Relaxed structures: MoPt

Films of MoPt with (110) faces were cut to different thicknesses. Each has the bulk's composition, and bare surfaces. The in-plane lattice was held at the bulk's, and all atoms relaxed.

MoPt (Pmma), relaxed in PBEsol:
{"group": "Pmma", "cell": {"a": 4.455, "b": 2.718, "c": 4.913}, "sites": [["Mo", "2e", 0.25, 0, 0.8358], ["Pt", "2f", 0.25, 0.5, 0.3355]]}

The (110) surface of MoPt (Pmma), 4.6 Å film, relaxed in PBEsol:
8
Lattice="5.2188 0 0 0 4.913 0 0 0 16.4808" pbc="T T F"
Pt 1.686 3.357 6.61
Mo 4.215 4.219 6.93
Pt 4.91 1.729 7.292
Mo 2.282 0.916 7.634
Mo 0.549 3.997 8.847
Pt 3.14 3.184 9.189
Mo 3.835 0.694 9.551
Pt 1.146 1.556 9.871

The (110) surface of MoPt (Pmma), 5.8 Å film, relaxed in PBEsol:
10
Lattice="5.2188 0 0 0 4.913 0 0 0 17.641" pbc="T T F"
Pt 1.562 3.296 6.588
Mo 4.193 4.123 6.665
Pt 4.892 1.598 7.568
Mo 2.348 0.814 7.671
Pt 3.074 3.234 8.821
Mo 0.465 4.126 8.821
Mo 3.801 0.814 9.97
Pt 1.257 1.598 10.073
Mo 1.956 4.123 10.976
Pt 4.587 3.296 11.053

The (110) surface of MoPt (Pmma), 5.8 Å film, relaxed in r2SCAN:
10
Lattice="5.2429 0 0 0 4.9514 0 0 0 17.641" pbc="T T F"
Pt 1.563 3.326 6.571
Mo 4.21 4.174 6.673
Pt 4.906 1.611 7.53
Mo 2.345 0.815 7.689
Pt 3.089 3.238 8.821
Mo 0.467 4.144 8.821
Mo 3.832 0.815 9.952
Pt 1.272 1.611 10.111
Mo 1.968 4.174 10.968
Pt 4.615 3.326 11.07

The (110) surface of MoPt (Pmma), 7.0 Å film, relaxed in PBEsol:
12
Lattice="5.2188 0 0 0 4.913 0 0 0 18.8013" pbc="T T F"
Pt 1.563 3.267 6.593
Mo 4.192 4.109 6.694
Mo 2.275 0.798 7.585
Pt 4.843 1.589 7.562
Mo 0.482 4.122 8.831
Pt 3.086 3.251 8.869
Pt 1.162 1.662 9.933
Mo 3.766 0.791 9.971
Pt 4.624 3.324 11.239
Mo 1.973 4.115 11.216
Mo 0.055 0.804 12.107
Pt 2.685 1.646 12.208

The (110) surface of MoPt (Pmma), 7.0 Å film, relaxed in r2SCAN:
12
Lattice="5.2429 0 0 0 4.9514 0 0 0 18.8013" pbc="T T F"
Pt 1.538 3.31 6.57
Mo 4.213 4.183 6.734
Pt 4.848 1.608 7.507
Mo 2.229 0.815 7.559
Pt 3.115 3.247 8.861
Mo 0.539 4.183 8.871
Mo 3.728 0.768 9.931
Pt 1.152 1.704 9.94
Mo 2.038 4.137 11.242
Pt 4.662 3.343 11.294
Mo 0.054 0.768 12.067
Pt 2.729 1.642 12.232

The (110) surface of MoPt (Pmma), 8.1 Å film, relaxed in PBEsol:
14
Lattice="5.2188 0 0 0 4.913 0 0 0 19.9615" pbc="T T F"
Pt 1.586 3.29 6.573
Mo 4.22 4.092 6.654
Mo 2.312 0.81 7.633
Pt 4.859 1.615 7.585
Mo 0.422 4.119 8.754
Pt 3.052 3.268 8.852
Mo 3.782 0.81 9.981
Pt 1.173 1.648 9.981
Pt 4.513 3.268 11.109
Mo 1.924 4.119 11.207
Mo 0.034 0.81 12.329
Pt 2.706 1.615 12.377
Mo 3.345 4.092 13.308
Pt 0.76 3.29 13.388

The (110) surface of MoPt (Pmma), 8.1 Å film, relaxed in r2SCAN:
14
Lattice="5.2429 0 0 0 4.9514 0 0 0 19.9615" pbc="T T F"
Pt 1.592 3.317 6.548
Mo 4.244 4.136 6.651
Mo 2.311 0.81 7.628
Pt 4.868 1.63 7.558
Mo 0.422 4.151 8.743
Pt 3.063 3.289 8.849
Mo 3.8 0.808 9.981
Pt 1.178 1.661 9.981
Pt 4.536 3.289 11.113
Mo 1.934 4.151 11.218
Mo 0.046 0.81 12.334
Pt 2.731 1.63 12.403
Mo 3.356 4.136 13.31
Pt 0.765 3.317 13.413
